Crystal record: MnFe5Co2 (I4/mmm)

The starting structure is that of Fe5Co3 (Im-3m), with 1/3 of the Co replaced by Mn in one ordered arrangement.

Method
VASP relaxed the cell in PBEsol, with PBE PAW potentials (Mn_pv, Fe, Co), a 500 eV cutoff, Gaussian smearing of 0.1 eV. A copy was also relaxed with the machine-learned potential PET-OMat-S.

Computing times, on virtual CPUs of a shared Intel Xeon server
Method | k-points | One run
PBEsol (VASP) | 9×9×9 | not given
LAK (VASP) | 9×9×9 | not given
PET-OMat-S | n/a | under 1 s on 1 CPU
PBEsol+DMFT (w2dynamics) | 10×10×10 | 13 min on 16 CPUs
One run is the wall time to compute the 8-atom cell from scratch, at fixed geometry with those k-points, plus any analysis of its bands, orbitals and charges, which differs between methods. DMFT's k-points and times are for primitive cells, which can have fewer atoms, and one run covers its bands and all the iterations of its loop.

The formation energy's elemental references include antiferromagnetic fcc Mn. The anisotropy is the energy with the spins across an axis, as a mean over such directions, less that with them along it. Here that axis is the crystal's main axis of symmetry. It is the spin-orbit part alone, with no dipolar or shape energy, for a perfectly ordered crystal at 0 K, from the magnetic force theorem on a finer k-mesh than the one listed (in the first method, 16×16×16). In tests on 17 metals, PBEsol gave the measured sign for 16, but came within a factor of two for only 10. The spins were started parallel, and another order may lie lower.

Structure
The crystal is tetragonal (I4/mmm). Its primitive cell in extended XYZ format, in Å:
8
Lattice="-2.8029 2.8029 2.7807 2.8029 -2.8029 2.7807 2.8029 2.8029 -2.7807" pbc="T T T"
Mn 0 0 2.781
Fe 0 0 0
Fe 1.401 1.401 -1.39
Fe 1.401 -1.401 1.39
Fe -1.401 1.401 1.39
Fe 1.401 1.401 1.39
Co 2.803 0 0
Co 0 2.803 0

Properties
Formation energy (eV/atom): PBEsol gives 0.035, PET-OMat-S gives 0.011
Spin moment per atom (μB): PBEsol gives 2.12
Volume per atom (Å³): PBEsol gives 10.92, PET-OMat-S gives 11.38
Magnetocrystalline anisotropy (positive for an easy axis), in meV/atom: PBEsol gives 0.002

It has no band gap in PBEsol, and the states at the Fermi level are mainly Fe d and Mn d. Dynamical mean-field theory (PBEsol+DMFT in w2dynamics; U = 7.3 eV and J = 0.88 eV on Co d; U = 6.6 eV and J = 0.82 eV on Fe d; U = 6 eV and J = 0.76 eV on Mn d) describes the paramagnet at 600 K. Such results depend on U and J. The paramagnet is a bad metal, in which d electrons of Mn and Fe scatter too strongly to form quasiparticles, so it has no mass enhancement. It has unscreened d moments of up to 2.2 μB.

Stability
At 0 K, PET-OMat-S finds no imaginary vibration in a supercell of 64 atoms. In PBEsol it is unstable against its elements.